Relaxed structures: AuCuSn2

One point defect at a time was put into AuCuSn2: Cu vacancy (site 1 of 3); Cu vacancy (site 2 of 3); Cu vacancy (site 3 of 3). The perfect cell has 24 atoms. Its lattice was held, and the atoms relaxed.

AuCuSn2 (R3), relaxed in PBE (VASP):
{"group": "R3", "cell": {"a": 7.492, "c": 16.026}, "sites": [["Au", "3a", 0, 0, 0.0003], ["Au", "3a", 0, 0, 0.4945], ["Au", "3a", 0, 0, 0.6697], ["Cu", "3a", 0, 0, 0.1696], ["Cu", "3a", 0, 0, 0.3289], ["Cu", "3a", 0, 0, 0.8348], ["Sn", "9b", 0.004, 0.3339, 0.753], ["Sn", "9b", 0.0145, 0.6726, 0.9144]]}

A neutral Cu vacancy (site 1 of 3) in AuCuSn2 (R3), 24-atom cell, relaxed in PBE (VASP):
23
Lattice="-3.7461 6.4885 0 3.7461 6.4885 0 0 -4.3257 -10.6842" pbc="T T T"
Au 0 8.651 -10.679
Au 0 4.326 -10.575
Sn -1.257 2.244 -9.272
Sn 2.432 4.278 -9.272
Sn -1.175 6.455 -9.272
Au 0 0 -8.122
Cu 0 8.651 -7.958
Sn 1.315 2.239 -6.725
Sn -2.465 4.23 -6.725
Sn 1.15 6.508 -6.725
Au 0 4.326 -5.409
Cu 0 8.651 -5.4
Au 0 0 -5.306
Sn -1.223 2.176 -3.979
Sn 2.473 4.342 -3.979
Sn -1.25 6.459 -3.979
Cu 0 0 -2.656
Au 0 8.651 -2.746
Cu 0 4.326 -2.636
Sn 1.179 2.22 -1.356
Sn -2.413 4.357 -1.356
Sn 1.234 6.4 -1.356
Cu 0 4.326 -0.077

A neutral Cu vacancy (site 2 of 3) in AuCuSn2 (R3), 24-atom cell, relaxed in PBE (VASP):
23
Lattice="-3.7461 6.4885 0 3.7461 6.4885 0 0 -4.3257 -10.6842" pbc="T T T"
Au 0 4.326 -10.656
Sn -1.258 2.185 -9.293
Sn 2.483 4.306 -9.293
Sn -1.225 6.486 -9.293
Au 0 0 -8.089
Cu 0 4.326 -8.002
Cu 0 8.651 -7.975
Sn 1.421 2.189 -6.672
Sn -2.561 4.163 -6.672
Sn 1.14 6.624 -6.672
Au 0 4.326 -5.364
Au 0 0 -5.287
Sn -1.228 2.174 -3.954
Sn 2.477 4.338 -3.954
Sn -1.25 6.465 -3.954
Au 0 8.651 -2.833
Cu 0 0 -2.642
Cu 0 4.326 -2.627
Sn 1.179 2.22 -1.386
Sn -2.413 4.358 -1.386
Sn 1.234 6.399 -1.386
Cu 0 4.326 -0.066
Au 0 0 -0.001

A neutral Cu vacancy (site 3 of 3) in AuCuSn2 (R3), 24-atom cell, relaxed in PBE (VASP):
23
Lattice="-3.7461 6.4885 0 3.7461 6.4885 0 0 -4.3257 -10.6842" pbc="T T T"
Au 0 8.651 -10.661
Au 0 4.326 -10.616
Sn -1.332 2.195 -9.267
Sn 2.511 4.237 -9.267
Sn -1.179 6.545 -9.267
Au 0 0 -8.103
Cu 0 4.326 -7.984
Sn 1.457 2.221 -6.756
Sn -2.551 4.116 -6.756
Sn 1.094 6.64 -6.756
Au 0 4.326 -5.355
Cu 0 8.651 -5.383
Au 0 0 -5.32
Sn -1.221 2.166 -3.979
Sn 2.481 4.348 -3.979
Sn -1.26 6.464 -3.979
Cu 0 0 -2.665
Au 0 8.651 -2.732
Cu 0 4.326 -2.627
Sn 1.17 2.217 -1.357
Sn -2.412 4.367 -1.357
Sn 1.241 6.394 -1.357
Cu 0 4.326 -0.063
